Relaxed structures: TiO2

In TiO2, a fraction x of the Ti atoms was replaced by Hf. Every composition used one cell of 12 atoms with 4 of these sites, and the atoms and the lattice relaxed.

HfTi3O8 (C222), relaxed in PBEsol (VASP):
{"group": "C222", "cell": {"a": 5.398, "b": 9.841, "c": 5.403}, "sites": [["Hf", "2a", 0, 0, 0], ["O", "4g", 0, 0.2122, 0], ["O", "4h", 0, 0.2918, 0.5], ["O", "8l", 0.2433, 0.4514, 0.7412], ["Ti", "2c", 0, 0.5, 0.5], ["Ti", "4k", 0.25, 0.25, 0.7452]]}

HfTiO4 (I-4m2), relaxed in PBEsol (VASP):
{"group": "I-4m2", "cell": {"a": 3.878, "c": 10.026}, "sites": [["Hf", "2a", 0, 0, 0], ["O", "4e", 0, 0, 0.2128], ["O", "4f", 0, 0.5, 0.5537], ["Ti", "2d", 0, 0.5, 0.75]]}

HfTiO4 (started in I-4m2), relaxed in optB88-vdW (SIESTA):
{"group": "F222", "cell": {"a": 5.534, "b": 5.535, "c": 10.114}, "sites": [["Hf", "4a", 0, 0, 0], ["O", "8g", 0, 0, 0.2133], ["O", "8h", 0.25, 0.25, 0.0537], ["Ti", "4c", 0.25, 0.25, 0.25]]}

Hf3TiO8 (C222), relaxed in PBEsol (VASP):
{"group": "C222", "cell": {"a": 5.541, "b": 10.275, "c": 5.547}, "sites": [["Hf", "2b", 0, 0.5, 0], ["Hf", "4k", 0.25, 0.25, 0.7456], ["O", "4g", 0, 0.2979, 0], ["O", "4h", 0, 0.1967, 0.5], ["O", "8l", 0.244, 0.0427, 0.7421], ["Ti", "2d", 0, 0, 0.5]]}
